Computed properties of Mg2CoZnCu2 (C2/m)

This crystal was built from Mg2CoZn3 (R-3m) by replacing 66.7% of the Zn by Cu in an ordered pattern.

Method
The geometry is from r2SCAN (our DFT code, 500 eV cutoff) under symmetry constraints. Values from the hybrid HSE06 (our DFT code), PBEsol (our DFT code) and the machine-learned potential PET-OMat-S follow a separate relaxation.

Computing times, on virtual CPUs of a shared AMD EPYC server
Method | k-points | One run
r2SCAN (our DFT code) | 9×9×9 | 98 s on 1 CPU
r2SCAN (VASP) | 9×9×9 | not given
PBEsol (our DFT code) | 9×9×9 | 55 s on 1 CPU
r2SCAN+rVV10 (our DFT code) | 9×9×9 | 54 s on 1 CPU
HSE06 (our DFT code) | 7×7×7 | 60 s on 4 CPUs
HISS (our DFT code) | 7×7×7 | 66 s on 4 CPUs
PET-OMat-S | n/a | under 1 s on 1 CPU
One run is the wall time to compute the 6-atom cell from scratch, at fixed geometry with those k-points, plus any analysis of its bands, orbitals and charges, which differs between methods.

The properties listed below are for a state with no moment on Co. HSE06 tends to make a metal's bands too wide and its moments too large, so a GGA is often nearer to measurement. The density of states is a broadened average over interpolated bands, and can be 20% or more from the value at the Fermi level itself.

Structure
The crystal is monoclinic (C2/m). Its primitive cell in extended XYZ format, in Å:
6
Lattice="2.3677 1.367 4.0317 -2.4974 1.3907 4.1035 -0.0443 -2.8581 4.1035" pbc="T T T"
Mg -0.074 -0.043 4.541
Mg -0.1 -0.058 7.698
Co 0 0 0
Cu -0.022 -1.429 2.052
Cu -1.249 0.695 2.052
Zn 1.184 0.683 2.016

Properties
Property | r2SCAN | HSE06 | PBEsol | PET-OMat-S
Formation energy (eV/atom) | −0.041 | 0.062 | −0.097 | −0.097
Volume per atom (Å³) | 14.01 | 14.37 | 13.89 | 14.43
Bulk modulus (GPa) | n/a | 97 | 110 | 91
Density of states within 0.4 eV of E_F (states/eV per atom) | 0.57 | 0.32 | 0.60 | n/a
Shear modulus (GPa) | n/a | 42 | 53 | 46
Debye temperature from elasticity (K) | n/a | 367 | 413 | 386

It has no band gap in r2SCAN. It has none in HSE06 or HISS either.

Stability
At 0 K, r2SCAN finds no imaginary vibration at the zone centre. Its r2SCAN energy of mixing from Mg2CoZn3 and Mg2CoCu3 in the R-3m structure is −30 meV/atom.